Relaxed structures: AlF3

One point defect at a time was put into AlF3: F vacancy; F interstitial; O interstitial. The perfect cell has 32 atoms. Its lattice was held, and the atoms relaxed.

A neutral F vacancy in AlF3 (Pm-3m), 32-atom cell, spin-polarized, relaxed in PBE (Quantum ESPRESSO):
{"group": "P4/mmm", "cell": {"a": 7.296, "c": 7.296}, "sites": [["Al", "2g", 0, 0, 0.2472], ["Al", "2h", 0.5, 0.5, 0.2501], ["Al", "4i", 0, 0.5, 0.2492], ["F", "1b", 0, 0, 0.5], ["F", "1c", 0.5, 0.5, 0], ["F", "1d", 0.5, 0.5, 0.5], ["F", "2e", 0, 0.5, 0.5], ["F", "2f", 0, 0.5, 0], ["F", "8s", 0, 0.2499, 0.2455], ["F", "8t", 0.25, 0.5, 0.2504]]}

A neutral F interstitial in AlF3 (Pm-3m), 32-atom cell, spin-polarized, relaxed in PBE (Quantum ESPRESSO):
{"group": "Pm-3m", "cell": {"a": 7.296}, "sites": [["Al", "8g", 0.2504, 0.2504, 0.2504], ["F", "1a", 0, 0, 0], ["F", "12i", 0, 0.2533, 0.2533], ["F", "12j", 0.2507, 0.2507, 0.5]]}

A neutral O interstitial in AlF3 (Pm-3m), 32-atom cell, relaxed in PBE (Quantum ESPRESSO):
{"group": "Amm2", "cell": {"a": 7.296, "b": 10.319, "c": 10.319}, "sites": [["Al", "4c", 0.2502, 0, 0.4927], ["Al", "4c", 0.2569, 0, 0.9963], ["Al", "8f", 0.2507, 0.248, 0.7442], ["F", "2a", 0, 0, 0.1772], ["F", "2a", 0, 0, 0.507], ["F", "2b", 0.5, 0, 0.4768], ["F", "2b", 0.5, 0, 0.9627], ["F", "4d", 0, 0.2498, 0.2225], ["F", "4e", 0.5, 0.2387, 0.7688], ["F", "8f", 0.2201, 0.1235, 0.8707], ["F", "8f", 0.2352, 0.1259, 0.3681], ["F", "8f", 0.2659, 0.1237, 0.619], ["F", "8f", 0.2896, 0.1285, 0.1181], ["O", "2a", 0, 0, 0.0359]]}
